La4CuAlO8 (C2/m)

The starting structure is that of La2NiO4 (Cmce), with Ni replaced by equal parts of Cu and Al in one ordered arrangement.

We optimised the atoms and lattice with plane-wave PBEsol in VASP, keeping the symmetry. We then ran local-orbital PBE+U (SIESTA; U = 5.5 eV on Cu 3d) on the result. For comparison we relaxed it with the machine-learned potential MACE-MPA-0.

Computing times, on virtual CPUs of a shared server
Method | k-points | One run
PBEsol (VASP) | 5×5×5 | not given
PBE+U (SIESTA) | 5×5×5 | 1.9 min on 4 CPUs
MACE-MPA-0 | n/a | under 1 s on 1 CPU
One run is the wall time to compute the 14-atom cell from scratch, at fixed geometry with those k-points, plus any analysis of its bands, orbitals and charges, which differs between methods.

A machine-learned potential finds that this structure, once disturbed, distorts and gains at least 14 meV per atom.

Monoclinic, C2/m (No. 12), with a = 12.489 Å, b = 5.344 Å, c = 5.602 Å, β = 90.4°
O 8j (0.0136, 0.241, 0.230), 4i (0.8310, 0, 0.050), 4i (0.3111, 0, 0.431)
Al 2a (0, 0, 0)
Cu 2d (0, 1/2, 1/2)
La 4i (0.3613, 0, 0.020), 4i (0.1348, 0, 0.509)

La has 8 O at 2.25 to 2.78 Å; Al has 6 O at 1.83 to 2.13 Å; Cu has 6 O at 2.06 to 2.39 Å.

At 0 K, MACE-MPA-0 finds it unstable, with imaginary vibration at the zone centre (down to 89i cm⁻¹).

Property | Method and value
Band gap (eV) | PBEsol gives 0.24, PBE+U gives 1.00
Formation energy (eV/atom) | PBEsol gives −3.027, MACE-MPA-0 gives −3.076
Volume per atom (Å³) | PBEsol gives 13.35, MACE-MPA-0 gives 13.86
Bulk modulus (GPa) | MACE-MPA-0 gives 121
Harmonic-mean electron mass (m_e) | PBE+U gives 1.422

The PBEsol gap is so narrow that the bands may be crossed or inverted. PBEsol in the program GPAW has no result, as it didn't converge within the allowed steps.